Relaxed structures: TaSnS3Se

In TaSnS3Se, one S atom in 12 (site 2 of 3) was replaced by N, P or Cl. All runs used one cell of 24 atoms, in which the atoms and the lattice relaxed.

TaSnS3Se (P3m1), relaxed in r2SCAN+D3(BJ)-ATM:
{"group": "P3m1", "cell": {"a": 3.55, "c": 12.099}, "sites": [["S", "1b", "1/3", "2/3", 0.1263], ["S", "1b", "1/3", "2/3", 0.6208], ["S", "1c", "2/3", "1/3", 0.3724], ["Se", "1c", "2/3", "1/3", 0.8751], ["Sn", "1a", 0, 0, 0.4963], ["Ta", "1a", 0, 0, 0.0091]]}

N substituting for S (site 2 of 3) in TaSnS3Se (P3m1), 1 in 12, relaxed in r2SCAN+D3(BJ):
{"group": "P3m1", "cell": {"a": 7.033, "c": 11.704}, "sites": [["N", "1a", 0, 0, 0.4115], ["S", "1b", "1/3", "2/3", 0.1303], ["S", "1b", "1/3", "2/3", 0.6107], ["S", "3d", 0.3326, 0.1663, 0.1306], ["S", "3d", 0.3364, 0.1682, 0.628], ["S", "3d", 0.5035, 0.0071, 0.3659], ["Se", "1a", 0, 0, 0.8683], ["Se", "3d", 0, 0.5, 0.8684], ["Sn", "1c", "2/3", "1/3", 0.5016], ["Sn", "3d", 0.1575, 0.315, 0.4884], ["Ta", "1c", "2/3", "1/3", 0.0087], ["Ta", "3d", 0.1666, 0.3332, 0.0083]]}

N substituting for S (site 2 of 3) in TaSnS3Se (P3m1), 1 in 12, relaxed in rVV10:
{"group": "P3m1", "cell": {"a": 7.153, "c": 11.732}, "sites": [["N", "1a", 0, 0, 0.4079], ["S", "1b", "1/3", "2/3", 0.1317], ["S", "1b", "1/3", "2/3", 0.613], ["S", "3d", 0.3325, 0.1663, 0.132], ["S", "3d", 0.3354, 0.1677, 0.6305], ["S", "3d", 0.5041, 0.0082, 0.3635], ["Se", "1a", 0, 0, 0.8667], ["Se", "3d", 0.0001, 0.5001, 0.8668], ["Sn", "1c", "2/3", "1/3", 0.5031], ["Sn", "3d", 0.1578, 0.3156, 0.4876], ["Ta", "1c", "2/3", "1/3", 0.0092], ["Ta", "3d", 0.1665, 0.3331, 0.0092]]}

N substituting for S (site 2 of 3) in TaSnS3Se (P3m1), 1 in 12, relaxed in r2SCAN+D3(BJ)-ATM:
{"group": "P3m1", "cell": {"a": 7.042, "c": 11.773}, "sites": [["N", "1a", 0, 0, 0.4126], ["S", "1b", "1/3", "2/3", 0.1293], ["S", "1b", "1/3", "2/3", 0.6102], ["S", "3d", 0.3326, 0.1663, 0.1296], ["S", "3d", 0.3366, 0.1683, 0.6274], ["S", "3d", 0.5035, 0.007, 0.3668], ["Se", "1a", 0, 0, 0.869], ["Se", "3d", 0.5, 0, 0.8691], ["Sn", "1c", "2/3", "1/3", 0.5016], ["Sn", "3d", 0.1575, 0.315, 0.4887], ["Ta", "1c", "2/3", "1/3", 0.0085], ["Ta", "3d", 0.1666, 0.3333, 0.0081]]}

N substituting for S (site 2 of 3) in TaSnS3Se (P3m1), 1 in 12, relaxed in HSE06+D3(BJ):
{"group": "P3m1", "cell": {"a": 6.932, "c": 11.326}, "sites": [["N", "1a", 0, 0, 0.408], ["S", "1b", "1/3", "2/3", 0.1355], ["S", "1b", "1/3", "2/3", 0.6144], ["S", "3d", 0.3326, 0.1663, 0.1357], ["S", "3d", 0.335, 0.1675, 0.6328], ["S", "3d", 0.5039, 0.0078, 0.3627], ["Se", "1a", 0, 0, 0.8625], ["Se", "3d", 0.0004, 0.5002, 0.8625], ["Sn", "1c", "2/3", "1/3", 0.5036], ["Sn", "3d", 0.1575, 0.3149, 0.4878], ["Ta", "1c", "2/3", "1/3", 0.0079], ["Ta", "3d", 0.1665, 0.3331, 0.0079]]}

P substituting for S (site 2 of 3) in TaSnS3Se (P3m1), 1 in 12, relaxed in r2SCAN+D3(BJ):
{"group": "P3m1", "cell": {"a": 7.102, "c": 11.846}, "sites": [["P", "1a", 0, 0, 0.3649], ["S", "1b", "1/3", "2/3", 0.1282], ["S", "1b", "1/3", "2/3", 0.6183], ["S", "3d", 0.3317, 0.1659, 0.1282], ["S", "3d", 0.3366, 0.1683, 0.628], ["S", "3d", 0.5017, 0.0034, 0.371], ["Se", "1a", 0, 0, 0.8716], ["Se", "3d", 0.5004, 0.0008, 0.8718], ["Sn", "1c", "2/3", "1/3", 0.5001], ["Sn", "3d", 0.1631, 0.3263, 0.495], ["Ta", "1c", "2/3", "1/3", 0.0094], ["Ta", "3d", 0.1669, 0.3338, 0.0086]]}

P substituting for S (site 2 of 3) in TaSnS3Se (P3m1), 1 in 12, relaxed in rVV10:
{"group": "P3m1", "cell": {"a": 7.227, "c": 11.845}, "sites": [["P", "1a", 0, 0, 0.3629], ["S", "1b", "1/3", "2/3", 0.1294], ["S", "1b", "1/3", "2/3", 0.6212], ["S", "3d", 0.3317, 0.1659, 0.129], ["S", "3d", 0.3368, 0.1684, 0.6315], ["S", "3d", 0.5018, 0.0037, 0.3685], ["Se", "1a", 0, 0, 0.8693], ["Se", "3d", 0.5004, 0.0008, 0.8693], ["Sn", "1c", "2/3", "1/3", 0.5006], ["Sn", "3d", 0.1631, 0.3262, 0.4952], ["Ta", "1c", "2/3", "1/3", 0.0097], ["Ta", "3d", 0.1671, 0.3343, 0.0086]]}

P substituting for S (site 2 of 3) in TaSnS3Se (P3m1), 1 in 12, relaxed in r2SCAN+D3(BJ)-ATM:
{"group": "P3m1", "cell": {"a": 7.109, "c": 11.934}, "sites": [["P", "1a", 0, 0, 0.3657], ["S", "1b", "1/3", "2/3", 0.1272], ["S", "1b", "1/3", "2/3", 0.6174], ["S", "3d", 0.3319, 0.1659, 0.1271], ["S", "3d", 0.3365, 0.1682, 0.6272], ["S", "3d", 0.5018, 0.0035, 0.372], ["Se", "1a", 0, 0, 0.8726], ["Se", "3d", 0.5003, 0.0007, 0.8727], ["Sn", "1c", "2/3", "1/3", 0.5002], ["Sn", "3d", 0.1631, 0.3263, 0.4951], ["Ta", "1c", "2/3", "1/3", 0.0092], ["Ta", "3d", 0.1669, 0.3338, 0.0085]]}

P substituting for S (site 2 of 3) in TaSnS3Se (P3m1), 1 in 12, relaxed in HSE06+D3(BJ):
{"group": "P3m1", "cell": {"a": 7.005, "c": 11.362}, "sites": [["P", "1a", 0, 0, 0.3604], ["S", "1b", "1/3", "2/3", 0.1345], ["S", "1b", "1/3", "2/3", 0.6225], ["S", "3d", 0.3304, 0.1652, 0.1349], ["S", "3d", 0.3361, 0.1681, 0.6333], ["S", "3d", 0.502, 0.0039, 0.3665], ["Se", "1a", 0, 0, 0.8648], ["Se", "3d", 0.5006, 0.0012, 0.8652], ["Sn", "1c", "2/3", "1/3", 0.5007], ["Sn", "3d", 0.1629, 0.3259, 0.4941], ["Ta", "1c", "2/3", "1/3", 0.0097], ["Ta", "3d", 0.1668, 0.3337, 0.0085]]}

Cl substituting for S (site 2 of 3) in TaSnS3Se (P3m1), 1 in 12, relaxed in r2SCAN+D3(BJ):
{"group": "P3m1", "cell": {"a": 7.118, "c": 12.075}, "sites": [["Cl", "1a", 0, 0, 0.3636], ["S", "1b", "1/3", "2/3", 0.1253], ["S", "1b", "1/3", "2/3", 0.6301], ["S", "3d", 0.0038, 0.5019, 0.3713], ["S", "3d", 0.3316, 0.1658, 0.6194], ["S", "3d", 0.3333, 0.1667, 0.1257], ["Se", "1a", 0, 0, 0.8749], ["Se", "3d", 0.5003, 0.0006, 0.8749], ["Sn", "1c", "2/3", "1/3", 0.4923], ["Sn", "3d", 0.1724, 0.3449, 0.5018], ["Ta", "1c", "2/3", "1/3", 0.0091], ["Ta", "3d", 0.1668, 0.3336, 0.0085]]}

Cl substituting for S (site 2 of 3) in TaSnS3Se (P3m1), 1 in 12, relaxed in rVV10:
{"group": "P3m1", "cell": {"a": 7.246, "c": 12.026}, "sites": [["Cl", "1a", 0, 0, 0.3591], ["S", "1b", "1/3", "2/3", 0.1267], ["S", "1b", "1/3", "2/3", 0.6341], ["S", "3d", 0.0035, 0.5017, 0.368], ["S", "3d", 0.3327, 0.1663, 0.6237], ["S", "3d", 0.3335, 0.1668, 0.127], ["Se", "1a", 0, 0, 0.8721], ["Se", "3d", 0.5004, 0.0007, 0.8722], ["Sn", "1c", "2/3", "1/3", 0.4917], ["Sn", "3d", 0.1723, 0.3446, 0.5027], ["Ta", "1c", "2/3", "1/3", 0.0094], ["Ta", "3d", 0.1668, 0.3336, 0.0087]]}

Cl substituting for S (site 2 of 3) in TaSnS3Se (P3m1), 1 in 12, relaxed in r2SCAN+D3(BJ)-ATM:
{"group": "P3m1", "cell": {"a": 7.126, "c": 12.173}, "sites": [["Cl", "1a", 0, 0, 0.3645], ["S", "1b", "1/3", "2/3", 0.1242], ["S", "1b", "1/3", "2/3", 0.6291], ["S", "3d", 0.0038, 0.5019, 0.3724], ["S", "3d", 0.3316, 0.1658, 0.6184], ["S", "3d", 0.3333, 0.1667, 0.1246], ["Se", "1a", 0, 0, 0.8759], ["Se", "3d", 0.5003, 0.0006, 0.8759], ["Sn", "1c", "2/3", "1/3", 0.4924], ["Sn", "3d", 0.1725, 0.3449, 0.5019], ["Ta", "1c", "2/3", "1/3", 0.009], ["Ta", "3d", 0.1668, 0.3336, 0.0084]]}

Cl substituting for S (site 2 of 3) in TaSnS3Se (P3m1), 1 in 12, relaxed in HSE06+D3(BJ):
{"group": "P3m1", "cell": {"a": 7.013, "c": 11.612}, "sites": [["Cl", "1a", 0, 0, 0.3605], ["S", "1b", "1/3", "2/3", 0.1306], ["S", "1b", "1/3", "2/3", 0.6356], ["S", "3d", 0.0047, 0.5023, 0.3674], ["S", "3d", 0.3314, 0.1657, 0.6245], ["S", "3d", 0.3336, 0.1668, 0.1312], ["Se", "1a", 0, 0, 0.8682], ["Se", "3d", 0.5004, 0.0009, 0.8681], ["Sn", "1c", "2/3", "1/3", 0.4925], ["Sn", "3d", 0.1724, 0.3448, 0.5025], ["Ta", "1c", "2/3", "1/3", 0.0085], ["Ta", "3d", 0.1668, 0.3336, 0.0077]]}
